Computed properties of Zr6N2O (Pnnm)

The starting structure is a calculated one from the Alexandria database (agm003492634).

How was it computed?
We optimised the atoms and lattice with plane-wave r2SCAN in our DFT code, keeping the symmetry. We then ran the hybrid HSE06 (our DFT code) on the result. For comparison we relaxed it with PBEsol (our DFT code).

Computing times, on virtual CPUs of a shared AMD EPYC server
Method | k-points | One run
r2SCAN (our DFT code) | 6×6×3 | 2 min on 1 CPU
r2SCAN (VASP) | 6×6×3 | not given
PBEsol (our DFT code) | 6×6×3 | 66 s on 1 CPU
r2SCAN (our DFT code, second run) | 6×6×3 | 77 s on 1 CPU
HSE06 (our DFT code) | 6×6×3 | 3.1 min on 8 CPUs
HISS (our DFT code) | 6×6×3 | 2.1 min on 8 CPUs
One run is the wall time to compute the 18-atom cell from scratch, at fixed geometry with those k-points, plus any analysis of its bands, orbitals and charges, which differs between methods.

HSE06 tends to make a metal's bands too wide and its moments too large, so a GGA is often nearer to measurement. The density of states is a broadened average over interpolated bands, and can be 20% or more from the value at the Fermi level itself.

What does the calculation predict?
Property | Method and value
Formation energy (eV/atom) | r2SCAN gives −1.556, PBEsol gives −1.527
Volume per atom (Å³) | r2SCAN gives 16.11, PBEsol gives 15.66
Bulk modulus (GPa) | PBEsol gives 166
Density of states within 0.4 eV of E_F (states/eV per atom) | r2SCAN gives 0.65, HSE06 gives 0.51, PBEsol gives 0.71
Shear modulus (GPa) | PBEsol gives 90
Debye temperature from elasticity (K) | PBEsol gives 476

It has no band gap in r2SCAN, and the states at the Fermi level are mainly Zr d. It has none in HSE06 or HISS either.

What is known of its stability?
At 0 K, PBEsol finds no imaginary vibration at the zone centre.

Where are the atoms?
The crystal is orthorhombic (Pnnm). Its primitive cell in POSCAR format:
Zr6N2O
1.0
5.2001 0 0
0 5.6557 0
0 0 9.8593
N O Zr
4 2 12
Direct
0 0.5 0.1641
0 0.5 0.8359
0.5 0 0.3359
0.5 0 0.6641
0 0 0
0.5 0.5 0.5
0.2397 0.3342 0
0.7603 0.6658 0
0.7397 0.1658 0.5
0.2603 0.8342 0.5
0.2521 0.8343 0.1698
0.7479 0.1657 0.8302
0.7479 0.1657 0.1698
0.2521 0.8343 0.8302
0.7521 0.6657 0.3302
0.2479 0.3343 0.6698
0.2479 0.3343 0.3302
0.7521 0.6657 0.6698